Relaxed structures: La2Zr2O7

In La2Zr2O7, one O atom in 28 (next to 4 La) was replaced by N or Cl. All runs used one cell of 44 atoms, in which the atoms and the lattice relaxed.

N substituting for O (next to 4 La) in La2Zr2O7 (Fd-3m), 1 in 28, spin-polarized, relaxed in PBE (VASP):
{"group": "P-4m2", "cell": {"a": 7.683, "c": 10.867}, "sites": [["La", "4j", 0, 0.2504, 0.6263], ["La", "4k", 0.2509, 0.5, 0.8752], ["N", "1d", 0, 0, 0.5], ["O", "1b", 0.5, 0.5, 0], ["O", "2e", 0, 0, 0.2042], ["O", "2f", 0.5, 0.5, 0.292], ["O", "2g", 0, 0.5, 0.042], ["O", "2g", 0, 0.5, 0.4561], ["O", "2g", 0, 0.5, 0.7494], ["O", "4h", 0.2078, 0.2078, 0], ["O", "4i", 0.2943, 0.2943, 0.5], ["O", "8l", 0.2069, 0.2931, 0.2496], ["Zr", "4j", 0, 0.2504, 0.1247], ["Zr", "4k", 0.2499, 0.5, 0.375]]}

Cl substituting for O (next to 4 La) in La2Zr2O7 (Fd-3m), 1 in 28, spin-polarized, relaxed in PBE (VASP):
44
Lattice="5.5019 -0.1051 5.469 5.5057 -0.0621 -5.4727 -0.1674 11.0655 -0.0431" pbc="T T T"
O 5.304 8.821 -5.414
La 6.477 7.18 -4.154
Zr 6.736 1.357 -4.145
La 4.094 4.162 -4.092
O 5.391 0.07 -3.202
O 2.746 2.764 -2.776
O 5.879 2.79 -2.821
O 2.749 5.911 -2.788
O 4.759 8.323 -2.695
Cl 8.426 8.216 -2.329
O 5.53 5.564 -2.237
La 4.161 1.372 -1.532
Zr 9.579 1.286 -1.38
Zr 6.847 4.102 -1.42
Zr 3.979 6.858 -1.31
La 1.528 4.044 -1.24
La 6.419 9.521 -1.166
O 8.227 2.662 -0.462
O 2.59 8.28 -0.403
O 5.516 3.074 -0.108
O 3.288 5.336 -0.076
O 7.835 5.447 -0.104
O 8.687 -0.064 0.005
O 2.044 -0.011 0.004
O 5.362 0.027 0.015
O 0.084 5.502 0.043
O 5.425 7.632 -0.025
O 2.727 2.655 0.338
O 7.938 8.358 0.666
La 3.567 10.047 1.236
La 6.874 1.35 1.299
Zr 4.153 3.892 1.253
Zr 6.878 6.765 1.321
Zr 9.369 9.631 1.333
O 5.517 5.28 2.045
O 2.705 0.712 2.643
O 5.066 2.559 2.633
O 2.864 4.644 2.738
O 8.014 10.517 2.737
O 6.064 7.872 2.906
O 5.162 10.843 3.203
La 4.334 6.228 3.801
Zr 6.583 9.543 4.003
O 5.475 2.268 5.405
